Magnetic moments of La2Co3Ni9P7 (P-6)

The starting structure is that of Sc2Ni12P7 (P-6), with the Ni on one of its sites replaced by Co, and Sc replaced by La.

VASP relaxed the atoms and the lattice in PBE, with PBE PAW potentials (P, Co, Ni_pv, La), a 520 eV cutoff, Gaussian smearing of 0.1 eV and 3×3×7 k-points along the computed cell's own vectors. The spins are collinear and spin–orbit coupling is left out, so no moment has an orbital part. An atom's moment is the part within a sphere round it, so the atoms' moments needn't add up to the cell's.

Computing times, on virtual CPUs of a shared Intel Xeon server
Method | k-points | Work | Runs | Total CPU time
PBE (VASP) | 3×3×7 | 1 cell of 21 atoms, relaxed | 4 | 4.3 h
A total includes any relaxation, mostly from another method's geometry, and further runs for band edges, spin states, other properties or references, whose cells and meshes can differ.

The PBE formation energy is against the pure elements, each relaxed by the same method, and has no fitted corrections. In a test on known compounds, such values lay typically 0.05 eV per atom from measured enthalpies, and over 0.18 in one case of ten. It doesn't show whether the crystal is stable against other compounds.

The crystal is hexagonal (P-6). Its 21-atom cell in JSON:
{"lattice_angstrom": [[9.1443, 0.0, 0.0], [-4.5721, 7.9192, 0.0], [0.0, 0.0, 3.7286]], "species": ["P", "P", "P", "P", "P", "P", "P", "Co", "Co", "Co", "Ni", "Ni", "Ni", "Ni", "Ni", "Ni", "Ni", "Ni", "Ni", "La", "La"], "fractional": [[0.0, 0.0, 0.0], [0.4036, 0.2931, 0.0], [0.6019, 0.7002, 0.5], [0.2998, 0.9018, 0.5], [0.0982, 0.3981, 0.5], [0.7069, 0.1105, 0.0], [0.8895, 0.5964, 0.0], [0.9442, 0.3768, 0.0], [0.6232, 0.5675, 0.0], [0.4325, 0.0558, 0.0], [0.379, 0.4266, 0.5], [0.0475, 0.621, 0.5], [0.2171, 0.0948, 0.5], [0.8777, 0.7829, 0.5], [0.9052, 0.1223, 0.5], [0.7302, 0.8812, 0.0], [0.1188, 0.849, 0.0], [0.151, 0.2698, 0.0], [0.5734, 0.9525, 0.5], [0.6667, 0.3333, 0.5], [0.3333, 0.6667, 0.0]]}

Spin moments in μB, in the same order of atoms:
PBE: 0.00 0.00 0.00 0.00 0.00 0.00 0.00 0.00 0.00 0.00 0.00 0.00 0.00 0.00 0.00 0.00 0.00 0.00 0.00 0.00 0.00

Net spin moment of the 21-atom cell: PBE gives 0.01 μB
Formation energy: PBE gives −0.725 eV/atom
Volume: PBE gives 12.86 Å³ per atom

In PBE the state given has no atom with a moment of 0.1 μB or more, and no gap or one of under 0.1 eV. Its spins started with sizes of 2.5 μB on Co and 1.5 μB on Ni. The crystal was first relaxed from a start with parallel spins, and two other patterns of signs were then tried at that geometry. Both ended with much the same moments as the first. An order that wasn't tried may lie lower. The relaxation kept the symmetry of the atoms and their starting spins. Any distortions of under 0.02 Å were then averaged out.